Relaxed structures: Al2SeS

One point defect at a time was put into Al2SeS: S vacancy; Se-on-S antisite; S interstitial. The perfect cell has 28 atoms. Its lattice was held, and the atoms relaxed.

A neutral S vacancy in Al2SeS (R3m), 28-atom cell, relaxed in PBE+D3(BJ) (VASP):
{"group": "R3", "cell": {"a": 9.62, "c": 23.979}, "sites": [["Al", "3a", 0, 0, 0.5223], ["Al", "3a", 0, 0, 0.6289], ["Al", "9b", 0.0408, 0.8334, 0.2934], ["Al", "9b", 0.0453, 0.8172, 0.1853], ["Al", "9b", 0.1443, 0.4274, 0.5213], ["Al", "9b", 0.1447, 0.4253, 0.6281], ["S", "9b", 0.0557, 0.8074, 0.0018], ["S", "9b", 0.1429, 0.4196, 0.3357], ["Se", "3a", 0, 0, 0.129], ["Se", "9b", 0.05, 0.8107, 0.8039], ["Se", "9b", 0.1444, 0.4293, 0.1375]]}

A neutral Se-on-S antisite in Al2SeS (R3m), 28-atom cell, relaxed in PBE+D3(BJ) (VASP):
{"group": "R3", "cell": {"a": 9.62, "c": 23.979}, "sites": [["Al", "3a", 0, 0, 0.5195], ["Al", "3a", 0, 0, 0.6265], ["Al", "9b", 0.0476, 0.8073, 0.1867], ["Al", "9b", 0.0492, 0.8037, 0.2934], ["Al", "9b", 0.1422, 0.43, 0.6268], ["Al", "9b", 0.143, 0.4296, 0.5197], ["S", "9b", 0.0449, 0.8096, 0.0035], ["S", "9b", 0.1427, 0.431, 0.3364], ["Se", "3a", 0, 0, 0.1375], ["Se", "3a", 0, 0, 0.3418], ["Se", "9b", 0.047, 0.8094, 0.8019], ["Se", "9b", 0.142, 0.4281, 0.1357]]}

A neutral S interstitial in Al2SeS (R3m), 28-atom cell, relaxed in PBE+D3(BJ) (VASP):
29
Lattice="9.0898 3.1488 0 7.2718 -6.2976 0 5.4539 -1.0496 -7.9929" pbc="T T T"
Al 18.125 -4.195 -6.578
Al 5.584 -1.102 -6.556
Al 12.727 -1.134 -6.555
Al 16.326 -1.119 -6.558
Al 10.956 -4.22 -6.546
Al 8.974 -1.071 -6.549
Al 14.525 -4.273 -5.94
S 10.959 -6.365 -5.645
S 9.078 -3.212 -5.553
S 10.873 -0.027 -5.641
S 14.522 -0.068 -5.534
S 16.403 -3.139 -5.385
S 12.651 -3.141 -5.341
S 7.272 -0.162 -5.211
Se 9.134 -5.541 -2.783
Se 7.106 -2.065 -2.579
Se 11.059 -2.02 -2.609
Se 9.073 0.997 -2.314
Se 12.738 0.987 -2.289
Se 14.618 -2.158 -2.21
Se 5.417 1.012 -2.209
Al 9.1 -3.241 -2.093
Al 5.517 -3.159 -1.102
Al 16.562 -3.157 -1.126
Al 12.659 -3.125 -1.127
Al 7.288 -0.111 -1.123
Al 10.891 -0.077 -1.138
Al 3.492 -0.016 -1.12
S 9.06 -3.878 -0.005
